Relaxed structures: Na2O

The crystal structure of Na2O was changed from R-3m to P63mc, P3 or P63/mmc. The composition was held, and the atoms and the lattice relaxed within each structure's symmetry.

Na2O (R-3m), relaxed in r2SCAN:
{"group": "R-3m", "cell": {"a": 3.75, "c": 24.165}, "sites": [["Na", "6c", 0, 0, 0.103], ["Na", "6c", 0, 0, 0.2999], ["O", "6c", 0, 0, 0.4007]]}

Na2O (P63mc), relaxed in r2SCAN:
{"group": "P6_3mc", "cell": {"a": 3.757, "c": 6.875}, "sites": [["Na", "2a", 0, 0, 0.4811], ["Na", "2b", "1/3", "2/3", 0.2256], ["O", "2b", "1/3", "2/3", 0.5943]]}

Na2O (P63mc), relaxed in PBEsol:
{"group": "P6_3mc", "cell": {"a": 3.767, "c": 7.04}, "sites": [["Na", "2a", 0, 0, 0.485], ["Na", "2b", "1/3", "2/3", 0.2249], ["O", "2b", "1/3", "2/3", 0.5911]]}

Na2O (P63mc), relaxed in HSE06:
{"group": "P6_3mc", "cell": {"a": 3.761, "c": 6.985}, "sites": [["Na", "2a", 0, 0, 0.4852], ["Na", "2b", "1/3", "2/3", 0.2248], ["O", "2b", "1/3", "2/3", 0.591]]}

Na2O (P-3m1), relaxed in r2SCAN (doubtful):
{"group": "P-3m1", "cell": {"a": 3.648, "c": 4.808}, "sites": [["Na", "2d", "1/3", "2/3", 0.1838], ["O", "1a", 0, 0, 0]]}

Na2O (P-3m1), relaxed in PBEsol:
{"group": "P-3m1", "cell": {"a": 3.648, "c": 4.874}, "sites": [["Na", "2d", "1/3", "2/3", 0.684], ["O", "1b", 0, 0, 0.5]]}

Na2O (P-3m1), relaxed in HSE06:
{"group": "P-3m1", "cell": {"a": 3.656, "c": 5.151}, "sites": [["Na", "2d", "1/3", "2/3", 0.3309], ["O", "1b", 0, 0, 0.5]]}

Na2O (P63/mmc), unstable to distortion according to a learned potential, relaxed in r2SCAN:
{"group": "P6_3/mmc", "cell": {"a": 3.643, "c": 11.513}, "sites": [["Na", "4f", "1/3", "2/3", 0.0769], ["O", "2a", 0, 0, 0]]}

Na2O (P63/mmc), unstable to distortion according to a learned potential, relaxed in PBEsol:
{"group": "P6_3/mmc", "cell": {"a": 3.641, "c": 11.616}, "sites": [["Na", "4f", "1/3", "2/3", 0.0773], ["O", "2a", 0, 0, 0]]}

Na2O (P63/mmc), unstable to distortion according to a learned potential, relaxed in HSE06 (doubtful: it relaxed to a cell whose proportions differ from the given one's by over 8%):
{"group": "P6_3/mmc", "cell": {"a": 3.658, "c": 12.879}, "sites": [["Na", "4f", "1/3", "2/3", 0.0673], ["O", "2a", 0, 0, 0]]}
